Relaxed structures: CeCoC2

Films of CeCoC2 with (010) faces were cut to different thicknesses. Each has the bulk's composition, and bare surfaces. The in-plane lattice was held at the bulk's, and all atoms relaxed.

CeCoC2 (Cc), relaxed in r2SCAN:
{"group": "Cc", "cell": {"a": 5.263, "b": 5.265, "c": 7.359, "beta": 100.79}, "sites": [["C", "4a", 0.0184, 0.4248, 0.5726], ["C", "4a", 0.1749, 0.3168, 0.7267], ["Ce", "4a", 0.4979, 0.4336, 0.5008], ["Co", "4a", 0.4438, 0.0672, 0.8052]]}

CeCoC2 (Cc), relaxed in PBEsol:
{"group": "Cc", "cell": {"a": 5.216, "b": 5.217, "c": 7.299, "beta": 100.21}, "sites": [["C", "4a", 0.0182, 0.4257, 0.5718], ["C", "4a", 0.1761, 0.3148, 0.7267], ["Ce", "4a", 0.4971, 0.4362, 0.5014], ["Co", "4a", 0.4437, 0.0655, 0.8053]]}

The (010) surface of CeCoC2 (Cc), 5.2 Å film, relaxed in r2SCAN:
16
Lattice="7.3593 -0.0376 0 -0.9582 5.1758 0 0 0 17.541" pbc="T T F"
C 1.292 4.14 6.832
C 2.218 5.09 7.09
Ce 3.208 2.618 7.172
Co 4.932 0.336 7.472
Co 1.332 0.308 7.818
Ce -0.439 2.603 7.76
C 5.855 5.068 7.855
C 4.957 4.174 8.426
C 1.757 1.605 9.115
C 2.655 2.499 9.686
Co 4.532 2.877 9.723
Ce 3.72 -0.004 9.781
Co 0.773 2.943 10.069
Ce 0.008 0.049 10.369
C 6.377 2.483 10.451
C 5.451 1.534 10.709

The (010) surface of CeCoC2 (Cc), 5.2 Å film, relaxed in PBEsol:
16
Lattice="7.2988 -0.0007 0 -0.9245 5.1331 0 0 0 17.541" pbc="T T F"
C 1.303 4.109 6.837
C 2.229 5.067 7.111
Ce 3.189 2.619 7.206
Co 4.897 0.376 7.501
Co 1.32 0.308 7.815
Ce -0.43 2.584 7.753
C 5.838 5.062 7.855
C 4.939 4.151 8.424
C 1.752 1.585 9.117
C 2.651 2.496 9.686
Co 4.507 2.874 9.726
Ce 3.682 0.017 9.788
Co 0.785 2.943 10.04
Ce 0.002 0.053 10.335
C 6.341 2.5 10.43
C 5.415 1.542 10.704

The (010) surface of CeCoC2 (Cc), 7.8 Å film, relaxed in r2SCAN:
24
Lattice="7.3593 -0.0376 0 -0.9582 5.1758 0 0 0 20.1495" pbc="T T F"
C 1.29 4.148 6.855
Ce 3.223 2.63 7.142
C 2.22 5.103 7.076
Co 4.948 0.347 7.465
Co 1.329 0.342 7.816
Ce -0.43 2.599 7.758
C 5.846 5.074 7.853
C 4.962 4.115 8.347
C 1.691 1.719 9.073
C 2.695 2.468 9.677
Co 4.585 2.811 9.706
Ce 2.675 5.15 9.713
Co 0.906 2.83 10.444
Ce 6.355 5.131 10.437
C 6.374 2.449 10.472
C 5.371 1.7 11.077
C 1.282 4.134 11.803
Co 5.009 0.323 12.334
C 2.166 5.093 12.296
Ce 3.249 2.58 12.392
Co 1.268 0.366 12.685
Ce -0.457 2.649 13.008
C 5.899 5.084 13.074
C 4.969 4.129 13.294

The (010) surface of CeCoC2 (Cc), 7.8 Å film, relaxed in PBEsol:
24
Lattice="7.2988 -0.0007 0 -0.9245 5.1331 0 0 0 20.1495" pbc="T T F"
C 1.308 4.111 6.883
C 2.232 5.082 7.105
Ce 3.211 2.628 7.183
Co 4.912 0.392 7.5
Co 1.316 0.344 7.818
Ce -0.409 2.582 7.779
C 5.83 5.067 7.86
C 4.942 4.105 8.363
C 1.683 1.708 9.073
C 2.69 2.464 9.684
Co 4.565 2.805 9.701
Ce 2.649 5.125 9.735
Co 0.916 2.806 10.448
Ce 6.298 5.125 10.415
C 6.34 2.464 10.465
C 5.332 1.708 11.076
C 1.292 4.105 11.787
Co 4.965 0.344 12.332
C 2.181 5.067 12.289
Ce 3.241 2.581 12.371
Co 1.262 0.393 12.65
Ce -0.438 2.629 12.966
C 5.881 5.082 13.044
C 4.957 4.111 13.266

The (010) surface of CeCoC2 (Cc), 10.4 Å film, relaxed in r2SCAN:
32
Lattice="7.3593 -0.0376 0 -0.9582 5.1758 0 0 0 22.758" pbc="T T F"
C 1.289 4.158 6.849
Ce 3.227 2.64 7.135
C 2.22 5.111 7.068
Co 4.95 0.35 7.447
Ce -0.431 2.598 7.738
Co 1.328 0.356 7.808
C 5.849 5.079 7.839
C 4.971 4.125 8.345
C 1.687 1.726 9.075
Ce 3.653 -0.012 9.707
C 2.694 2.49 9.651
Co 4.598 2.814 9.703
C 6.363 2.417 10.443
Co 0.886 2.853 10.415
Ce 6.371 5.125 10.421
C 5.373 1.632 11.043
C 1.214 4.239 11.715
Co 5.045 0.246 12.343
Ce 3.171 2.556 12.337
C 2.204 5.024 12.315
Co 1.398 0.245 13.055
Ce 6.853 2.557 13.051
C 5.894 5.059 13.107
C 4.888 4.295 13.683
C 1.771 1.556 14.413
C 2.649 2.51 14.919
Co 4.528 2.925 14.95
Ce 3.727 -0.008 15.02
Co 0.791 2.956 15.311
Ce 0.026 0.071 15.623
C 6.379 2.504 15.69
C 5.448 1.551 15.909

The (010) surface of CeCoC2 (Cc), 10.4 Å film, relaxed in PBEsol:
32
Lattice="7.2988 -0.0007 0 -0.9245 5.1331 0 0 0 22.758" pbc="T T F"
C 1.309 4.119 6.885
C 2.234 5.088 7.106
Ce 3.217 2.638 7.185
Co 4.916 0.393 7.494
Co 1.318 0.354 7.821
Ce -0.412 2.583 7.767
C 5.836 5.071 7.862
C 4.952 4.116 8.377
C 1.68 1.716 9.08
Ce 3.6 0.009 9.739
C 2.686 2.488 9.669
Co 4.571 2.815 9.718
C 6.327 2.431 10.443
Co 0.892 2.834 10.421
Ce 6.333 5.122 10.416
C 5.333 1.641 11.051
C 1.222 4.208 11.707
Co 5.004 0.267 12.337
Ce 3.146 2.556 12.342
C 2.215 4.998 12.315
Co 1.384 0.249 13.04
Ce 6.787 2.575 13.019
C 5.873 5.054 13.089
C 4.868 4.282 13.678
C 1.765 1.549 14.381
C 2.649 2.505 14.896
Co 4.505 2.92 14.937
Ce 3.7 0.016 14.991
Co 0.804 2.96 15.264
Ce 0.03 0.072 15.573
C 6.346 2.521 15.652
C 5.421 1.552 15.873

The (010) surface of CeCoC2 (Cc), 13.0 Å film, relaxed in r2SCAN:
40
Lattice="7.3593 -0.0376 0 -0.9582 5.1758 0 0 0 25.3665" pbc="T T F"
C 1.293 4.162 6.837
Ce 3.228 2.644 7.123
C 2.224 5.116 7.057
Co 4.954 0.355 7.436
Ce -0.427 2.601 7.721
Co 1.332 0.36 7.796
C 5.852 5.084 7.826
C 4.974 4.126 8.328
C 1.688 1.73 9.067
C 2.694 2.498 9.64
Ce 3.652 -0.006 9.696
Co 4.603 2.813 9.686
C 6.366 2.422 10.438
Co 0.886 2.857 10.413
Ce 6.368 5.122 10.404
C 5.38 1.634 11.031
C 1.207 4.247 11.714
Co 5.047 0.255 12.343
Ce 3.19 2.568 12.325
C 2.194 5.045 12.289
Co 1.367 0.273 13.023
Ce 6.87 2.549 13.042
C 5.874 5.026 13.077
C 4.887 4.228 13.653
C 1.701 1.652 14.335
C 2.687 2.441 14.929
Co 4.566 2.838 14.953
Ce 2.688 5.141 14.963
Ce 7.331 -0.025 15.671
C 6.374 2.479 15.726
Co 0.923 2.832 15.68
C 5.368 1.712 16.3
C 1.295 4.145 17.038
C 2.173 5.102 17.541
Co 5.012 0.342 17.571
Ce 3.252 2.583 17.645
Co 1.274 0.373 17.93
Ce -0.451 2.663 18.244
C 5.903 5.097 18.309
C 4.973 4.143 18.529

The (010) surface of CeCoC2 (Cc), 13.0 Å film, relaxed in PBEsol:
40
Lattice="7.2988 -0.0007 0 -0.9245 5.1331 0 0 0 25.3665" pbc="T T F"
C 1.314 4.123 6.885
C 2.239 5.092 7.109
Ce 3.22 2.641 7.185
Co 4.921 0.397 7.497
Co 1.324 0.358 7.82
Ce -0.406 2.586 7.765
C 5.84 5.075 7.86
C 4.956 4.115 8.372
C 1.682 1.719 9.084
Ce 3.6 0.014 9.741
C 2.688 2.495 9.669
Co 4.577 2.812 9.712
Co 0.894 2.838 10.427
Ce 6.327 5.121 10.41
C 6.33 2.438 10.453
C 5.34 1.648 11.057
C 1.216 4.214 11.718
Ce 3.169 2.57 12.342
C 2.203 5.021 12.301
Co 5.001 0.281 12.355
Co 1.352 0.282 13.012
Ce 6.818 2.569 13.024
C 5.853 5.021 13.065
C 4.865 4.213 13.649
C 1.691 1.648 14.309
C 2.681 2.439 14.914
Co 4.544 2.837 14.939
Ce 2.677 5.121 14.957
Ce 7.249 0.013 15.625
C 6.337 2.495 15.698
Co 0.927 2.812 15.655
C 5.332 1.719 16.282
C 1.307 4.115 16.995
Co 4.973 0.358 17.547
C 2.191 5.075 17.506
Ce 3.243 2.585 17.602
Co 1.272 0.397 17.87
Ce -0.429 2.641 18.182
C 5.889 5.092 18.258
C 4.964 4.122 18.481
